Hexagonal CoAl6Ge2 from first principles

This crystal was modelled from CoAl6Ge2 (P-62m) by rearranging the Co and Ge atoms into a pattern of space group P-62c.

Method
Structure relaxed by r2SCAN in the program VASP. Relaxed separately: PBEsol (VASP) and the machine-learned potential MACE-MPA-0.

Computing times, on virtual CPUs of a shared Intel Xeon server
Method | k-points | One run
r2SCAN (VASP) | 6×6×5 | not given
r2SCAN (GPAW) | 6×6×5 | 12 min on 6 CPUs
PBEsol (VASP) | 6×6×5 | not given
LAK (VASP) | 6×6×5 | not given
TASK (VASP) | 6×6×5 | not given
MACE-MPA-0 | n/a | under 1 s on 1 CPU
PBEsol+DMFT (w2dynamics) | 6×6×4 | not given
One run is the wall time to compute the 18-atom cell from scratch, at fixed geometry with those k-points, plus any analysis of its bands, orbitals and charges, which differs between methods. DMFT's k-points and times are for primitive cells, which can have fewer atoms, and one run covers its bands and all the iterations of its loop.

A machine-learned potential finds that this structure, once disturbed, distorts and gains at least 82 meV per atom. The properties listed below are for a state with no moment on Co. The density of states is a broadened average over interpolated bands, and can be 20% or more from the value at the Fermi level itself.

Structure
{"space_group": "P-62c (No. 190)", "abc_angstrom": [6.617, 6.617, 7.504], "angles": [90, 90, 120], "sites": [["Al", "6g", 0, 0.5869, 0], ["Al", "6h", 0.2892, 0.03, 0.25], ["Ge", "2a", 0, 0, 0], ["Co", "2d", 0.6667, 0.3333, 0.25], ["Ge", "2c", 0.3333, 0.6667, 0.25]]}

Properties
Property | Method and value
Formation energy (eV/atom) | r2SCAN gives 0.072, PBEsol gives −0.019, MACE-MPA-0 gives −0.009
Volume per atom (Å³) | r2SCAN gives 15.81, PBEsol gives 15.91, MACE-MPA-0 gives 16.14
Density of states within 0.4 eV of E_F (states/eV per atom) | r2SCAN gives 0.41, PBEsol gives 0.45

It has no band gap in r2SCAN. Dynamical mean-field theory (PBEsol+DMFT in w2dynamics; U = 7.3 eV and J = 0.88 eV on Co d) describes the paramagnet at 600 K. Such results depend on U and J. The paramagnet is a Fermi liquid. It has a mass enhancement of 1.1 and no large unscreened d moment.

Stability
At 0 K, MACE-MPA-0 finds it unstable against strain. In r2SCAN another ordering, of space group P-62m, lies 192 meV/atom lower.